Orthorhombic Pt5In3 from first principles

The starting structure is a calculated one from the Alexandria database (agm002154820).

Method
Structure relaxed by r2SCAN in our DFT code. Relaxed separately: the hybrid HSE06 (our DFT code), PBEsol (our DFT code) and the machine-learned potential SevenNet-0.

Computing times, on virtual CPUs of a shared AMD EPYC server
Method | k-points | One run
r2SCAN (our DFT code) | 6×6×8 | 72 s on 1 CPU
r2SCAN (VASP) | 6×6×8 | not given
PBEsol (our DFT code) | 6×6×8 | 31 s on 1 CPU
HSE06 (our DFT code) | 5×5×7 | 50 s on 4 CPUs
SevenNet-0 | n/a | under 1 s on 1 CPU
One run is the wall time to compute the 8-atom cell from scratch, at fixed geometry with those k-points, plus any analysis of its bands, orbitals and charges, which differs between methods.

HSE06 tends to make a metal's bands too wide and its moments too large, so a GGA is often nearer to measurement. The density of states is a broadened average over interpolated bands, and can be 20% or more from the value at the Fermi level itself.

Structure
Orthorhombic, Cmmm (No. 65), with a = 7.871 Å, b = 8.215 Å, c = 4.179 Å
In 2b (0, 1/2, 0), 4j (0, 0.219, 1/2)
Pt 2a (0, 0, 0), 4e (1/4, 1/4, 0), 4h (0.276, 0, 1/2)

Properties
Property | Method and value
Formation energy (eV/atom) | r2SCAN gives −0.506, HSE06 gives −0.620, PBEsol gives −0.430, SevenNet-0 gives −0.416
Volume per atom (Å³) | r2SCAN gives 16.89, HSE06 gives 16.82, PBEsol gives 16.61, SevenNet-0 gives 17.41
Bulk modulus (GPa) | PBEsol gives 193, SevenNet-0 gives 170
Density of states at E_F (states/eV per atom) | r2SCAN gives 0.30, HSE06 gives 0.25, PBEsol gives 0.31
Shear modulus (GPa) | PBEsol gives 50, SevenNet-0 gives 25
Debye temperature from elasticity (K) | PBEsol gives 229, SevenNet-0 gives 165
Highest phonon at Γ (cm⁻¹) | PBEsol gives 195, SevenNet-0 gives 167

It has no band gap in r2SCAN. It has none in HSE06 either.

Stability
At 0 K, PBEsol finds no imaginary vibration at the zone centre, though SevenNet-0 finds a vibration that is very soft or unstable.